Relaxed structures: Ta5Fe

Films of Ta5Fe with (101) faces were cut to different thicknesses. Each has the bulk's composition, and bare surfaces. Indices refer to the conventional cell of the ordered crystal (P4/mmm). On the cubic axes of the simpler crystal in which Fe and Ta aren't told apart, (101) is of the type {310}. The in-plane lattice was held at the bulk's, and all atoms relaxed.

The (101) surface of Ta5Fe (P4/mmm), 6.0 Å film, spin-polarized, relaxed in r2SCAN:
12
Lattice="10.352 0 0 0 3.2057 0 0 0 18.1274" pbc="T T F"
Ta 1.146 1.603 6.526
Ta 6.035 0 6.824
Ta 9.451 0 7.406
Fe 4.283 1.603 7.687
Ta 2.229 0 8.453
Ta 7.304 1.603 8.622
Ta 0.076 1.603 9.505
Ta 5.151 0 9.674
Fe 3.096 1.603 10.44
Ta 8.281 0 10.721
Ta 1.345 0 11.304
Ta 6.233 1.603 11.601

The (101) surface of Ta5Fe (P4/mmm), 6.0 Å film, spin-polarized, relaxed in PBEsol:
12
Lattice="10.2629 0 0 0 3.1749 0 0 0 18.1274" pbc="T T F"
Ta 1.011 1.587 6.52
Ta 5.674 0 6.871
Ta 9.317 0 7.484
Fe 4.289 1.587 7.866
Ta 2.226 0 8.369
Ta 7.197 1.587 8.589
Ta 0.119 1.587 9.538
Ta 5.09 0 9.758
Fe 3.027 1.587 10.262
Ta 8.262 0 10.644
Ta 1.642 0 11.256
Ta 6.305 1.587 11.607

The (101) surface of Ta5Fe (P4/mmm), 9.1 Å film, spin-polarized, relaxed in r2SCAN:
18
Lattice="10.352 0 0 0 3.2057 0 0 0 21.1466" pbc="T T F"
Ta 1.292 1.603 6.636
Ta 5.962 0 6.75
Ta 9.543 0 7.422
Fe 4.272 1.603 7.689
Ta 7.325 1.603 8.471
Ta 2.261 0 8.587
Ta 0.117 1.603 9.51
Ta 5.133 0 9.563
Ta 8.371 0 10.573
Fe 3.195 1.603 10.573
Ta 1.256 0 11.584
Ta 6.272 1.603 11.637
Ta 4.128 0 12.56
Ta 9.416 1.603 12.676
Fe 2.117 1.603 13.457
Ta 7.198 0 13.724
Ta 0.427 0 14.397
Ta 5.097 1.603 14.511

The (101) surface of Ta5Fe (P4/mmm), 9.1 Å film, spin-polarized, relaxed in PBEsol:
18
Lattice="10.2629 0 0 0 3.1749 0 0 0 21.1466" pbc="T T F"
Ta 1.298 1.587 6.669
Ta 5.654 0 6.786
Ta 9.457 0 7.444
Fe 4.234 1.587 7.808
Ta 7.25 1.587 8.452
Ta 2.254 0 8.616
Ta 0.107 1.587 9.507
Ta 5.096 0 9.609
Ta 8.299 0 10.573
Fe 3.167 1.587 10.573
Ta 1.238 0 11.538
Ta 6.228 1.587 11.64
Ta 4.08 0 12.53
Ta 9.347 1.587 12.694
Fe 2.1 1.587 13.339
Ta 7.141 0 13.702
Ta 0.68 0 14.36
Ta 5.036 1.587 14.478

The (101) surface of Ta5Fe (P4/mmm), 12.1 Å film, spin-polarized, relaxed in r2SCAN:
24
Lattice="10.352 0 0 0 3.2057 0 0 0 24.1658" pbc="T T F"
Ta 1.334 1.603 6.641
Ta 5.906 0 6.716
Ta 9.562 0 7.403
Fe 4.257 1.603 7.685
Ta 7.321 1.603 8.418
Ta 2.272 0 8.613
Ta 0.141 1.603 9.507
Ta 5.139 0 9.555
Ta 8.39 0 10.511
Fe 3.198 1.603 10.615
Ta 1.27 0 11.612
Ta 6.293 1.603 11.586
Ta 4.128 0 12.553
Ta 9.457 1.603 12.58
Fe 2.201 1.603 13.551
Ta 7.36 0 13.655
Ta 0.26 0 14.611
Ta 5.257 1.603 14.659
Ta 3.127 0 15.553
Ta 8.429 1.603 15.748
Fe 1.142 1.603 16.48
Ta 6.189 0 16.763
Ta 9.844 0 17.45
Ta 4.064 1.603 17.524

The (101) surface of Ta5Fe (P4/mmm), 12.1 Å film, spin-polarized, relaxed in PBEsol:
24
Lattice="10.2629 0 0 0 3.1749 0 0 0 24.1658" pbc="T T F"
Ta 1.362 1.587 6.687
Ta 5.622 0 6.786
Ta 9.489 0 7.43
Fe 4.218 1.587 7.826
Ta 7.245 1.587 8.421
Ta 2.266 0 8.665
Ta 0.148 1.587 9.519
Ta 5.098 0 9.626
Ta 8.317 0 10.499
Fe 3.155 1.587 10.665
Ta 1.256 0 11.608
Ta 6.247 1.587 11.608
Ta 4.096 0 12.558
Ta 9.368 1.587 12.557
Fe 2.197 1.587 13.5
Ta 7.297 0 13.667
Ta 0.253 0 14.54
Ta 5.204 1.587 14.647
Ta 3.086 0 15.501
Ta 8.37 1.587 15.745
Fe 1.134 1.587 16.34
Ta 6.125 0 16.736
Ta 9.993 0 17.38
Ta 3.99 1.587 17.479
